Relaxed structures: Mg4SiGe

In Mg4SiGe, one Mg atom in 16 was replaced by Li, Cu or Bi. All runs used one cell of 24 atoms, in which the atoms and the lattice relaxed.

Li substituting for Mg in Mg4SiGe (P4/mmm), 1 in 16, spin-polarized, relaxed in PBE (VASP):
24
Lattice="0 -6.3785 -6.3785 0 6.3703 -6.3703 6.3775 0.0041 6.3744" pbc="T T T"
Mg 1.636 -1.599 -7.969
Mg 1.587 1.588 -7.988
Si 0.006 -6.372 -6.372
Mg 1.586 -4.784 -4.784
Mg 1.587 -1.618 -4.783
Mg 4.792 -1.595 -4.841
Mg 1.584 1.591 -4.78
Mg 4.814 1.591 -4.78
Mg 1.587 4.799 -4.777
Si 0.006 -3.196 -3.196
Si 6.374 -3.188 -3.188
Ge 3.189 -0.005 -3.185
Ge 3.19 6.37 -3.181
Mg 4.792 -4.841 -1.595
Mg 1.518 -1.595 -1.595
Mg 4.79 -1.595 -1.595
Mg 1.587 1.593 -1.572
Mg 4.792 1.652 -1.595
Li 4.796 4.78 -1.591
Ge 3.189 -3.185 -0.005
Si 6.374 -0.002 -0.002
Ge 3.19 3.189 0
Mg 4.772 1.595 1.595
Mg 4.792 -1.595 1.652

Cu substituting for Mg in Mg4SiGe (P4/mmm), 1 in 16, relaxed in PBE (VASP):
24
Lattice="0 -6.337 -6.337 0 6.3442 -6.3442 6.3574 -0.0036 6.3406" pbc="T T T"
Mg 1.636 -1.581 -7.925
Mg 1.574 1.59 -7.933
Mg 1.554 -4.753 -4.753
Mg 1.574 -1.589 -4.754
Mg 4.764 -1.59 -4.826
Mg 1.575 1.588 -4.756
Mg 4.784 1.588 -4.756
Mg 1.574 4.765 -4.758
Si 6.347 -3.167 -3.167
Ge 3.185 -0.001 -3.167
Ge 3.186 6.32 -3.152
Si 6.316 3.213 -3.131
Mg 4.764 -4.826 -1.59
Mg 1.536 -1.584 -1.584
Mg 4.781 -1.584 -1.584
Mg 1.574 1.586 -1.58
Mg 4.764 1.657 -1.578
Cu 4.959 4.756 -1.588
Ge 3.185 -3.167 -0.001
Si 6.347 -0.001 -0.001
Ge 3.186 3.192 -0.024
Si 6.316 6.3 -0.045
Mg 4.756 1.584 1.584
Mg 4.764 -1.578 1.657

Bi substituting for Mg in Mg4SiGe (P4/mmm), 1 in 16, spin-polarized, relaxed in PBE (VASP):
24
Lattice="0 -6.4504 -6.4504 0 6.4403 -6.4403 6.4582 0.0051 6.4453" pbc="T T T"
Mg 1.57 -1.618 -8.058
Mg 1.597 1.609 -8.04
Si 0.054 -6.398 -6.398
Ge 3.159 -3.293 -6.383
Si 0.005 -0.003 -6.444
Ge 3.23 3.215 -6.44
Mg 1.572 -4.838 -4.838
Mg 1.597 -1.6 -4.831
Mg 4.854 -1.619 -4.793
Mg 1.603 1.608 -4.833
Mg 4.842 1.608 -4.833
Mg 1.597 4.815 -4.834
Ge 3.159 -6.383 -3.293
Si 0.054 -3.277 -3.277
Ge 3.23 0 -3.225
Si 0.005 3.218 -3.222
Mg 4.854 -4.793 -1.619
Mg 1.661 -1.613 -1.613
Mg 4.865 -1.613 -1.613
Mg 1.597 1.606 -1.625
Mg 4.854 1.568 -1.607
Bi 4.894 4.833 -1.608
Mg 4.854 -1.607 1.568
Mg 4.874 1.613 1.613
